HfNbC (Pmn21)

HfNbC was built from HfTiC (Pmn21; itself made from Ti2N by substitution) by replacing Ti by Nb.

r2SCAN: meta-GGA DFT, gave the structure
PBEsol: plane-wave DFT, relaxed for itself

Computing times, on virtual CPUs of a shared Intel Xeon server
Method | k-points | One run
r2SCAN | 11×7×7 | 2.4 min on 1 CPU
PBEsol | 11×7×7 | 96 s on 1 CPU
r2SCAN+SOC | 11×7×7 | 2.8 min on 2 CPUs
HSE06 | 9×6×6 | 2.4 min on 4 CPUs
HSE03 | 9×6×6 | 2.8 min on 4 CPUs
PBEsol+DMFT (w2dynamics) | 10×6×6 | not given
One run is the wall time to compute the 6-atom cell from scratch, at fixed geometry with those k-points, plus any analysis of its bands, orbitals and charges, which differs between methods. DMFT's k-points and times are for primitive cells, which can have fewer atoms, and one run covers its bands and all the iterations of its loop.

The formation energy's elemental references include diamond-cubic C. The plasma energy is the unscreened one, from the bands' slopes on the Fermi surface, which was sampled on a fine grid of its own, and not on the k-mesh. It is not the plasmon's energy, which is shifted by transitions between bands. Among metals that have been measured, Drude fits to optical data mostly come within 10% of such values for simple and noble metals. They are up to about 40% lower for transition metals and their compounds, and lower still for strongly correlated ones. The mean over directions is a root mean square. Spin-orbit coupling can matter with Hf: in tests on metals with 5d elements, it lowered the plasma energy by 5% typically and 17% at most. The resistivity is only the part that phonons cause in a perfect, ordered crystal, by the Boltzmann equation with harmonic phonons and no thermal expansion. In tests, half of 74 compounds measured 1.1 to 2 times r2SCAN's value, or 1.2 to 2.1 times PBEsol's, in part from their defects. A quarter measured more, carbides often several times as much, and a few about a third less than was computed. Spin-orbit coupling is left out, and can matter with Hf: in tests with Ta, W, Re, Ir and Pt, leaving it out put the resistivity 4 to 36% low. The mean over directions is the inverse of the mean conductivity, and is near a polycrystal's value.

Property | r2SCAN | PBEsol
Formation energy (eV/atom) | −0.670 | −0.602
Volume per atom (Å³) | 15.20 | 14.90
Resistivity from phonons at 300 K (mean over directions), in μΩ cm | n/a | 28.7
Drude plasma energy (mean over directions), in eV | 3.68 | 3.60

It has no band gap in r2SCAN, and the states at the Fermi level are mainly Nb d and Hf d. It has none in HSE06 or HSE03 either. Dynamical mean-field theory (PBEsol+DMFT in w2dynamics; U = 3 eV and J = 0.48 eV on Nb d) describes the paramagnet at 600 K. Such results depend on U and J. The paramagnet is a Fermi liquid. It has a mass enhancement of 1.1 and no large unscreened d moment.

At 0 K, PBEsol finds it unstable against strain.

The crystal is orthorhombic (Pmn21). Its primitive cell in extended XYZ format, in Å:
6
Lattice="3.2502 0 0 0 5.318 0 0 0 5.2752" pbc="T T T"
C 1.625 1.377 2.652
C 0 3.941 0.014
Nb 1.625 2.937 1.103
Nb 0 2.381 3.741
Hf 1.625 5.028 4.158
Hf 0 0.29 1.52